Crystal record: Ti2NbIr6Al3 (P4/mmm)

This crystal was modelled from Ti2NbCo6Al3 (P4/mmm; itself made from TiCo2Al by substitution) by replacing Co by Ir.

Structure relaxed by r2SCAN in our DFT code. Also run on that structure: the hybrid HSE06 (VASP). Relaxed separately: PBEsol (our DFT code).

Computing times, on virtual CPUs of a shared AMD EPYC server
Method | k-points | One run
r2SCAN (our DFT code) | 12×12×2 | 72 s on 1 CPU
PBEsol (our DFT code) | 12×12×2 | 67 s on 1 CPU
r2SCAN (our DFT code, second run) | 12×12×2 | 52 s on 1 CPU
HSE06 (VASP) | 12×12×2 | not given
One run is the wall time to compute the 12-atom cell from scratch, at fixed geometry with those k-points, plus any analysis of its bands, orbitals and charges, which differs between methods. HSE06 (VASP) takes its exact exchange from every second k-point along each axis.

HSE06 tends to make a metal's bands too wide and its moments too large, so a GGA is often nearer to measurement. The density of states is a broadened average over interpolated bands, and can be 20% or more from the value at the Fermi level itself.

Property | r2SCAN | HSE06 | PBEsol
Formation energy (eV/atom) | −0.974 | n/a | −0.873
Volume per atom (Å³) | 14.33 | n/a | 14.17
Bulk modulus (GPa) | 253 | n/a | 252
Density of states within 0.4 eV of E_F (states/eV per atom) | 0.46 | 0.31 | 0.52
Shear modulus (GPa) | 122 | n/a | 119
Debye temperature from elasticity (K) | 408 | n/a | 402

It has no band gap in r2SCAN, and the states at the Fermi level are mainly Ti d and Ir d. It has none in HSE06 either. The hybrid HSE06 in our DFT code has no result, as its electronic state failed the program's own checks. The hybrid HSE03 in our DFT code has no result, as its electronic state failed the program's own checks.

At 0 K, PBEsol finds no imaginary vibration at the zone centre.

data_Ti2NbIr6Al3
_symmetry_space_group_name_H-M 'P4/mmm'
_symmetry_Int_Tables_number 123
_cell_length_a 2.917
_cell_length_b 2.917
_cell_length_c 20.208
_cell_angle_alpha 90
_cell_angle_beta 90
_cell_angle_gamma 90
loop_
_atom_site_label
_atom_site_fract_x
_atom_site_fract_y
_atom_site_fract_z
Al1 0 0 0.3288
Al2 0 0 0
Ti1 0 0 0.1645
Ir1 0.5 0.5 0.2501
Ir2 0.5 0.5 0.0783
Ir3 0.5 0.5 0.4055
Nb1 0 0 0.5